Crystal record: CdSc2O4 (P-42m)

This crystal was derived from CdGa2O4 (P-42m) by replacing Ga by Sc.

The geometry is from HSE06 (our DFT code, 420 eV cutoff) under symmetry constraints. Single-point runs followed with TASK (VASP). Values from r2SCAN (our DFT code) and the machine-learned potential SevenNet-l3i5 follow a separate relaxation.

Computing times, on virtual CPUs of a shared AMD EPYC server
Method | k-points | One run
HSE06 (our DFT code) | 6×6×5 | 67 s on 2 CPUs
r2SCAN (our DFT code) | 6×6×5 | 33 s on 1 CPU
TASK (VASP) | 6×6×5 | not given
MS2 (GPAW) | 6×6×5 | not given
B3LYP (our DFT code) | 4×4×3 | 46 s on 1 CPU
HSE06+BSE (VASP) | 6×6×5 | not given
SevenNet-l3i5 | n/a | under 1 s on 1 CPU
One run is the wall time to compute the 7-atom cell from scratch, at fixed geometry with those k-points, plus any analysis of its bands, orbitals and charges, which differs between methods. Semilocal runs correct the energies, forces and stresses of B3LYP (our DFT code) for a coarse k-mesh, and a single run's time leaves them out. The time of a method with +BSE in its name includes its semilocal bands and screening, but not the run whose gap it borrows.

A machine-learned potential finds that this structure, once disturbed, distorts and gains at least 10 meV per atom. TASK is a meta-GGA for band gaps, whose exchange depends strongly on the kinetic energy density, with LDA correlation.

The crystal is tetragonal (P-42m). Its primitive cell in extended XYZ format, in Å:
7
Lattice="-4.7989 0 0 0 -4.7989 0 0 0 5.0277" pbc="T T T"
O -1.142 -1.142 1.485
O -1.142 -3.657 3.543
O -3.657 -3.657 1.485
O -3.657 -1.142 3.543
Sc -2.399 0 2.514
Sc 0 -2.399 2.514
Cd 0 0 0

Sc has 4 O at 1.99 Å; Cd has 4 O at 2.19 Å.

Band gap (eV): HSE06 gives 4.22, r2SCAN gives 3.19, TASK gives 4.53
Formation energy (eV/atom): HSE06 gives −2.686, r2SCAN gives −2.782, SevenNet-l3i5 gives −2.560
Volume per atom (Å³): HSE06 gives 16.54, r2SCAN gives 16.48, SevenNet-l3i5 gives 17.05
Bulk modulus (GPa): SevenNet-l3i5 gives 72
Harmonic-mean electron mass (m_e): r2SCAN gives 0.487, TASK gives 0.558
Harmonic-mean hole mass (m_e): r2SCAN gives 1.92, TASK gives 1.96
Shear modulus (GPa): SevenNet-l3i5 gives 23
Highest TO phonon at Γ (cm⁻¹): HSE06 gives 664, r2SCAN gives 657, SevenNet-l3i5 gives 638

In HSE06 the gap is indirect. Excitons were added by the Bethe-Salpeter equation (HSE06+BSE, in VASP), on r2SCAN bands moved rigidly to the gap of HSE06. The equation's k-mesh and limited bands can put its refractive index 5% off, or 10% near the absorption edge. HSE06's gap is often 1 to 3 eV too narrow in a wide-gap crystal, and about 1 eV in a thin film, which puts the excitons too low by as much, and an index up to 15% too high. In HSE06+BSE, the mean refractive index at 589 nm is 1.99.

At 0 K, HSE06 finds no imaginary vibration at the zone centre, though SevenNet-l3i5 finds it unstable, with imaginary vibration in a supercell of 56 atoms (down to 43i cm⁻¹).